Relaxed structures: In2AlP3

In In2AlP3, one In atom in 8 (site 1 of 2) was replaced by Mg, Zn or Hf. All runs used one cell of 24 atoms, in which the atoms and the lattice relaxed.

Mg substituting for In (site 1 of 2) in In2AlP3 (P3m1), 1 in 8, relaxed in r2SCAN (VASP):
{"group": "P3m1", "cell": {"a": 8.087, "c": 10.059}, "sites": [["Al", "1c", "2/3", "1/3", 0.9986], ["Al", "3d", 0.1674, 0.3347, 0.9984], ["In", "1b", "1/3", "2/3", 0.3264], ["In", "3d", 0.0045, 0.5023, 0.6742], ["In", "3d", 0.3306, 0.1653, 0.3232], ["Mg", "1a", 0, 0, 0.6667], ["P", "1a", 0, 0, 0.4189], ["P", "1b", "1/3", "2/3", 0.0725], ["P", "1c", "2/3", "1/3", 0.7639], ["P", "3d", 0.1634, 0.3269, 0.7654], ["P", "3d", 0.3342, 0.1671, 0.0691], ["P", "3d", 0.5007, 0.0013, 0.4206]]}

Mg substituting for In (site 1 of 2) in In2AlP3 (P3m1), 1 in 8, relaxed in PBEsol (VASP):
{"group": "P3m1", "cell": {"a": 8.064, "c": 10.022}, "sites": [["Al", "1c", "2/3", "1/3", 0.9985], ["Al", "3d", 0.1675, 0.3351, 0.999], ["In", "1b", "1/3", "2/3", 0.3271], ["In", "3d", 0.005, 0.5025, 0.6745], ["In", "3d", 0.3312, 0.1656, 0.323], ["Mg", "1a", 0, 0, 0.6656], ["P", "1a", 0, 0, 0.4177], ["P", "1b", "1/3", "2/3", 0.0734], ["P", "1c", "2/3", "1/3", 0.7629], ["P", "3d", 0.1632, 0.3265, 0.7651], ["P", "3d", 0.3343, 0.1671, 0.0691], ["P", "3d", 0.5008, 0.0015, 0.4209]]}

Zn substituting for In (site 1 of 2) in In2AlP3 (P3m1), 1 in 8, relaxed in r2SCAN (VASP):
{"group": "P3m1", "cell": {"a": 8.059, "c": 9.958}, "sites": [["Al", "1c", "2/3", "1/3", 0.0016], ["Al", "3d", 0.1658, 0.3316, 0.9954], ["In", "1b", "1/3", "2/3", 0.3222], ["In", "3d", 0.0049, 0.5024, 0.6745], ["In", "3d", 0.3268, 0.1634, 0.3274], ["P", "1a", 0, 0, 0.434], ["P", "1b", "1/3", "2/3", 0.0652], ["P", "1c", "2/3", "1/3", 0.7649], ["P", "3d", 0.1578, 0.3155, 0.7596], ["P", "3d", 0.3323, 0.1662, 0.0707], ["P", "3d", 0.5, 0, 0.4193], ["Zn", "1a", 0, 0, 0.6713]]}

Zn substituting for In (site 1 of 2) in In2AlP3 (P3m1), 1 in 8, relaxed in PBEsol (VASP):
{"group": "P3m1", "cell": {"a": 8.036, "c": 9.917}, "sites": [["Al", "1c", "2/3", "1/3", 0.002], ["Al", "3d", 0.1658, 0.3317, 0.9956], ["In", "1b", "1/3", "2/3", 0.3222], ["In", "3d", 0.0054, 0.5027, 0.6747], ["In", "3d", 0.3266, 0.1633, 0.3275], ["P", "1a", 0, 0, 0.4346], ["P", "1b", "1/3", "2/3", 0.0653], ["P", "1c", "2/3", "1/3", 0.7642], ["P", "3d", 0.1572, 0.3144, 0.7587], ["P", "3d", 0.3323, 0.1661, 0.071], ["P", "3d", 0.5, 0.0001, 0.4194], ["Zn", "1a", 0, 0, 0.6711]]}

Hf substituting for In (site 1 of 2) in In2AlP3 (P3m1), 1 in 8, spin-polarized, relaxed in r2SCAN (VASP):
{"group": "P3m1", "cell": {"a": 8.125, "c": 10.022}, "sites": [["Al", "1c", "2/3", "1/3", 0.9999], ["Al", "3d", 0.1663, 0.3326, 0.0011], ["Hf", "1a", 0, 0, 0.6677], ["In", "1b", "1/3", "2/3", 0.3258], ["In", "3d", 0.0005, 0.5003, 0.6731], ["In", "3d", 0.3361, 0.168, 0.3246], ["P", "1a", 0, 0, 0.4165], ["P", "1b", "1/3", "2/3", 0.0696], ["P", "1c", "2/3", "1/3", 0.7647], ["P", "3d", 0.0002, 0.5001, 0.4187], ["P", "3d", 0.1627, 0.3253, 0.7652], ["P", "3d", 0.3336, 0.1668, 0.0692]]}

Hf substituting for In (site 1 of 2) in In2AlP3 (P3m1), 1 in 8, spin-polarized, relaxed in PBEsol (VASP):
{"group": "P3m1", "cell": {"a": 8.096, "c": 9.988}, "sites": [["Al", "1c", "2/3", "1/3", 0.0007], ["Al", "3d", 0.1663, 0.3326, 0.0019], ["Hf", "1a", 0, 0, 0.6672], ["In", "1b", "1/3", "2/3", 0.3258], ["In", "3d", 0.0003, 0.5002, 0.6726], ["In", "3d", 0.3362, 0.1681, 0.3244], ["P", "1a", 0, 0, 0.4164], ["P", "1b", "1/3", "2/3", 0.0699], ["P", "1c", "2/3", "1/3", 0.7647], ["P", "3d", 0.0004, 0.5002, 0.4186], ["P", "3d", 0.1626, 0.3252, 0.7649], ["P", "3d", 0.3336, 0.1668, 0.0693]]}
